Relaxed structures: AlBP2

In AlBP2, every Al atom was replaced by Sc or In. Each began in the structure of AlBP2, and the atoms and the lattice relaxed within its symmetry.

AlBP2 (C2/m), unstable to distortion according to a learned potential, relaxed in PBE (GPAW) (doubtful: the result may have an error that comes from the set-up or the analysis):
{"group": "C2/m", "cell": {"a": 10.852, "b": 3.273, "c": 7.234, "beta": 113.29}, "sites": [["Al", "4i", 0.1121, 0, 0.1888], ["B", "4i", 0.167, 0.5, 0.7013], ["P", "4i", 0.08, 0.5, 0.8886], ["P", "4i", 0.1116, 0, 0.5408]]}

AlBP2 (C2/m), unstable to distortion according to a learned potential, relaxed in PBEsol (CP2K) (doubtful: the result may have an error that comes from the set-up or the analysis):
{"group": "C2/m", "cell": {"a": 10.819, "b": 3.256, "c": 7.21, "beta": 113.62}, "sites": [["Al", "4i", 0.112, 0, 0.1902], ["B", "4i", 0.1672, 0.5, 0.7023], ["P", "4i", 0.0815, 0.5, 0.8904], ["P", "4i", 0.1121, 0, 0.5413]]}

ScBP2 (C2/m), relaxed in PBEsol (CP2K):
{"group": "C2/m", "cell": {"a": 10.494, "b": 3.203, "c": 7.43, "beta": 112.99}, "sites": [["B", "4i", 0.0786, 0.5, 0.6021], ["P", "4i", 0.0589, 0.5, 0.8507], ["P", "4i", 0.1738, 0, 0.5566], ["Sc", "4i", 0.1626, 0, 0.1712]]}

InBP2 (C2/m), unstable to distortion according to a learned potential, relaxed in PBEsol (CP2K) (doubtful: the result may have an error that comes from the set-up or the analysis):
{"group": "C2/m", "cell": {"a": 11.435, "b": 3.243, "c": 8.759, "beta": 124.79}, "sites": [["B", "4i", 0.189, 0.5, 0.6962], ["In", "4i", 0.0723, 0, 0.2143], ["P", "4i", 0.1141, 0, 0.5483], ["P", "4i", 0.1721, 0.5, 0.9039]]}

ScBP2 (C2/m), held on the lattice of AlBP2, relaxed in PBE (GPAW):
{"group": "C2/m", "cell": {"a": 10.852, "b": 3.273, "c": 7.234, "beta": 113.29}, "sites": [["B", "4i", 0.0789, 0.5, 0.6016], ["P", "4i", 0.0575, 0.5, 0.8531], ["P", "4i", 0.1705, 0, 0.5601], ["Sc", "4i", 0.1603, 0, 0.1726]]}

ScBP2 (C2/m), held on the lattice of AlBP2, relaxed in PBEsol (CP2K):
{"group": "C2/m", "cell": {"a": 10.82, "b": 3.256, "c": 7.208, "beta": 113.61}, "sites": [["B", "4i", 0.0795, 0.5, 0.6019], ["P", "4i", 0.0572, 0.5, 0.8532], ["P", "4i", 0.1705, 0, 0.5579], ["Sc", "4i", 0.1608, 0, 0.1726]]}
